Computed properties of NaBaCdP (P4/nmm)

NaBaCdP was built from NaBaHgSb (F-43m) by replacing Hg by Cd, then rearranging the Sb and Cd atoms into a pattern of space group P4/nmm, then replacing Sb by P.

Structure relaxed by PBEsol in a DFT program. Relaxed separately: the hybrid HSE06, the machine-learned potential PET-OMat-S and r2SCAN.

Computing times, on virtual CPUs of a shared Intel Xeon server
Method | k-points | One run
PBEsol | 7×7×5 | 1.9 min on 1 CPU
r2SCAN | 7×7×5 | 85 s on 1 CPU
HSE06 | 7×7×5 | 2.4 min on 8 CPUs
PET-OMat-S | n/a | under 1 s on 1 CPU
One run is the wall time to compute the 8-atom cell from scratch, at fixed geometry with those k-points, plus any analysis of its bands, orbitals and charges, which differs between methods.

A machine-learned potential finds that this structure, once disturbed, distorts and gains at least 167 meV per atom. The formation energy's elemental references include orthorhombic P.

The crystal is tetragonal (P4/nmm). Its primitive cell in extended XYZ format, in Å:
8
Lattice="3.7537 0 -3.7537 -3.7537 0 -3.7537 0 7.8542 0" pbc="T T T"
Na 0 0.264 0
Na 0 3.663 -3.754
P -1.877 1.964 -1.877
P 1.877 1.964 -1.877
Cd 1.877 5.891 -1.877
Cd -1.877 5.891 -1.877
Ba 0 3.544 0
Ba 0 0.383 -3.754

At 0 K, PBEsol finds it unstable against strain.

Formation energy (eV/atom): PBEsol gives −0.362, HSE06 gives −0.366, PET-OMat-S gives −0.365, r2SCAN gives −0.442
Volume per atom (Å³): PBEsol gives 27.67, HSE06 gives 29.77, PET-OMat-S gives 30.01, r2SCAN gives 29.25
Highest TO phonon at Γ (cm⁻¹): PBEsol gives 205, PET-OMat-S gives 200, r2SCAN gives 206

It has no band gap in PBEsol. It has none in HSE06 either.